Relaxed structures: Cu3GeO4

Films of Cu3GeO4 were cut with (010) or (110) faces. Each has the bulk's composition, and bare surfaces. Indices refer to the conventional cell of the ordered crystal (Pmn21). The in-plane lattice was held at the bulk's, and all atoms relaxed.

Cu3GeO4 (Pmn21), spin-polarized, relaxed in PBEsol:
{"group": "Pmn2_1", "cell": {"a": 6.402, "b": 5.448, "c": 5.208}, "sites": [["Cu", "2a", 0, 0.7658, 0.0045], ["Cu", "4b", 0.217, 0.3685, 0.9939], ["Ge", "2a", 0, 0.121, 0.5417], ["O", "2a", 0, 0.1329, 0.8886], ["O", "2a", 0, 0.8135, 0.4335], ["O", "4b", 0.2151, 0.2905, 0.4182]]}

The (010) surface of Cu3GeO4 (Pmn21), 10.9 Å film, spin-polarized, relaxed in r2SCAN:
32
Lattice="5.2421 0 0 0 6.4215 0 0 0 22.4627" pbc="T T F"
O 4.995 1.804 6.514
O 4.995 4.618 6.514
Cu 0.089 0 6.884
Cu 3.211 1.385 7.082
Cu 3.211 5.036 7.082
Ge 0.448 3.211 7.298
O 2.214 3.211 7.335
O 2.022 0 7.773
O 4.935 3.211 8.914
Ge 2.517 0 9.528
Cu 2.727 3.211 9.577
O 4.269 0 9.651
O 1.882 1.492 10.258
Cu 4.9 1.886 10.289
Cu 4.9 4.536 10.289
O 1.882 4.929 10.258
Cu 2.279 1.325 12.174
O 4.503 1.718 12.204
O 4.503 4.703 12.204
Cu 2.279 5.096 12.174
O 1.648 3.211 12.812
Cu 0.106 0 12.886
Ge 5.138 3.211 12.934
O 2.314 0 13.548
O 4.643 3.211 14.689
O 4.835 0 15.128
Ge 3.069 0 15.165
Cu 0.59 1.826 15.381
Cu 0.59 4.596 15.381
Cu 2.71 3.211 15.579
O 2.374 1.407 15.949
O 2.374 5.014 15.949

The (010) surface of Cu3GeO4 (Pmn21), 10.9 Å film, spin-polarized, relaxed in PBEsol:
32
Lattice="5.2078 0 0 0 6.4016 0 0 0 22.4627" pbc="T T F"
O 4.926 1.792 6.512
O 4.926 4.61 6.512
Cu 0.048 0 6.92
Cu 3.167 1.374 7.118
Cu 3.167 5.028 7.118
Ge 0.417 3.201 7.314
O 2.194 3.201 7.351
O 1.972 0 7.773
O 4.863 3.201 8.95
Ge 2.51 0 9.541
Cu 2.823 3.201 9.513
O 4.275 0 9.659
O 1.878 1.531 10.241
O 1.878 4.871 10.241
Cu 4.916 1.849 10.311
Cu 4.916 4.553 10.311
Cu 2.313 1.352 12.152
O 4.482 1.67 12.222
O 4.482 4.732 12.222
Cu 2.313 5.05 12.152
O 1.671 3.201 12.803
Cu 0.219 0 12.95
Ge 5.114 3.201 12.922
O 2.259 0 13.513
O 4.576 3.201 14.689
Ge 3.021 0 15.149
O 4.798 0 15.111
Cu 0.563 1.827 15.345
Cu 0.563 4.575 15.345
Cu 2.652 3.201 15.543
O 2.322 1.409 15.951
O 2.322 4.992 15.951

The (110) surface of Cu3GeO4 (Pmn21), 8.3 Å film, spin-polarized, relaxed in r2SCAN:
32
Lattice="8.438 0 0 0 5.2421 0 0 0 20.4804" pbc="T T F"
O 5.294 2.407 6.513
O 3.728 0.036 6.697
Cu 3.634 3.404 7.038
O 6.543 4.991 6.968
Cu 7.02 3.163 7.103
Ge 5.206 0.819 7.213
O 8.315 1.872 7.297
Cu 8.154 0.09 7.923
Cu 2.422 0.117 8.021
Cu 0.74 3.057 8.324
O 2.683 2.212 8.385
O 5.215 1.314 9.018
O 1.173 4.653 9.247
Ge 3.952 2.48 9.579
O 4.612 4.063 9.681
Cu 6.846 1.415 9.945
Cu 6.233 4.036 10.535
O 0.03 1.442 10.799
Ge 0.69 5.101 10.901
O 3.469 2.032 11.234
O 7.864 3.935 11.462
O 1.959 4.833 12.095
Cu 3.901 0.436 12.157
Cu 2.22 2.738 12.459
Cu 4.925 2.711 12.557
O 4.765 4.493 13.184
Ge 7.874 3.44 13.267
Cu 6.06 0.542 13.377
Cu 1.007 0.783 13.443
O 6.537 2.37 13.512
O 0.913 2.657 13.784
O 7.786 5.028 13.967

The (110) surface of Cu3GeO4 (Pmn21), 8.3 Å film, spin-polarized, relaxed in PBEsol (doubtful):
32
Lattice="8.4059 0 0 0 5.2078 0 0 0 20.4804" pbc="T T F"
O 5.263 2.415 6.52
O 3.706 0.024 6.685
O 6.544 4.957 6.931
Cu 6.987 3.14 7.134
Cu 3.614 3.376 7.06
Ge 5.193 0.811 7.219
O 8.256 1.836 7.328
Cu 2.419 0.1 8.028
Cu 8.11 0.057 7.967
Cu 0.728 3.011 8.349
O 2.661 2.17 8.364
O 5.224 1.317 9.033
O 1.168 4.617 9.243
Ge 3.937 2.483 9.569
O 4.559 4.093 9.691
Cu 6.849 1.451 9.943
Cu 6.18 4.055 10.538
O 0.065 1.489 10.79
Ge 0.687 5.087 10.912
O 3.456 2.013 11.237
O 7.805 3.92 11.448
Cu 3.896 0.407 12.131
O 1.963 4.774 12.117
Cu 2.205 2.704 12.452
Cu 4.92 2.661 12.514
O 4.774 4.44 13.152
Cu 6.043 0.536 13.346
Ge 7.837 3.414 13.262
Cu 1.01 0.773 13.42
O 6.485 2.353 13.55
O 0.918 2.628 13.795
O 7.766 5.019 13.96
